Magnetic moments of MnZr2O5 (Cmcm)

The starting structure is that of FeTi2O5 (Cmcm), with Fe replaced by Mn, and Ti replaced by Zr.

Method
VASP relaxed the atoms and the lattice in PBE+U, with PBE PAW potentials (O, Mn_pv, Zr_sv), a 520 eV cutoff, Gaussian smearing of 0.05 eV, U = 3.9 eV on Mn d and 6×6×2 k-points along the computed cell's own vectors. r2SCAN was run once at that geometry, with no U, from the same starting spins. The spins are collinear and spin–orbit coupling is left out, so no moment has an orbital part. An atom's moment is the part within a sphere round it, so the atoms' moments needn't add up to the cell's. In a test, such moments on V to Ni lay typically 0.2 to 0.4 μB from measured ordered moments. In a test, a search of spin orders like the one below ended with antiparallel spins for three in four known antiferromagnets, and with parallel ones for seven in eight ferromagnets.

Computing times, on virtual CPUs of a shared server
Method | k-points | Work | Runs | Total CPU time
PBE+U (VASP) | 6×6×2 | 1 cell of 16 atoms, relaxed | 4 | 64 min
r2SCAN (VASP) | 6×6×2 | 1 cell of 16 atoms, fixed geometry | 1 | 35 min
A total includes any relaxation, mostly from another method's geometry, and further runs for band edges, spin states, other properties or references, whose cells and meshes can differ.

The PBE+U formation energy is against the pure elements, each relaxed by the same method but with no U on Mn. It includes the fitted corrections of Wang et al. (2021) that the Materials Project uses: −0.687 eV for each O and −1.668 eV for each Mn. In a test on known compounds, such values lay typically 0.05 eV per atom from measured enthalpies, and over 0.18 in one case of ten. It doesn't show whether the crystal is stable against other compounds.

Results
Property | Method and value
Net spin moment of the 16-atom cell | PBE+U gives 0.00 μB, r2SCAN gives 0.00 μB
Formation energy | PBE+U gives −3.422 eV/atom
Volume | PBE+U gives 14.30 Å³ per atom

In PBE+U the state given has antiparallel spins that cancel, and a gap at the computed k-points. Its spins started with sizes of 5 μB on Mn. The crystal was first relaxed from a start with parallel spins, and one other pattern of signs was then tried at that geometry. That lay 1 meV per atom of Mn below the first state, so it was relaxed in its turn and is the one given. The first had parallel spins, with a net moment of 10.00 μB for this cell. So small a difference leaves the true order open. The relaxation kept the symmetry of the atoms and their starting spins. Any distortions of under 0.02 Å were then averaged out.

Structure
The crystal is orthorhombic (Cmcm). Its 16-atom cell in JSON:
{"lattice_angstrom": [[2.0034, -5.2886, 0.0], [2.0034, 5.2886, 0.0], [0.0, 0.0, 10.7943]], "species": ["O", "O", "O", "O", "O", "O", "O", "O", "O", "O", "Mn", "Mn", "Zr", "Zr", "Zr", "Zr"], "fractional": [[0.307, 0.693, 0.9377], [0.693, 0.307, 0.0623], [0.693, 0.307, 0.4377], [0.307, 0.693, 0.5623], [0.0472, 0.9528, 0.8898], [0.9528, 0.0472, 0.1102], [0.7831, 0.2169, 0.75], [0.2169, 0.7831, 0.25], [0.9528, 0.0472, 0.3898], [0.0472, 0.9528, 0.6102], [0.8155, 0.1845, 0.25], [0.1845, 0.8155, 0.75], [0.1362, 0.8638, 0.4323], [0.8638, 0.1362, 0.5677], [0.8638, 0.1362, 0.9323], [0.1362, 0.8638, 0.0677]]}

Spin moments in μB, in the same order of atoms:
PBE+U: −0.02 0.02 0.02 −0.02 −0.01 0.01 −0.04 0.04 0.01 −0.01 4.62 −4.62 0.02 −0.02 −0.02 0.02
r2SCAN: −0.02 0.02 0.02 −0.02 −0.02 0.02 −0.06 0.06 0.02 −0.02 4.54 −4.54 0.02 −0.02 −0.02 0.02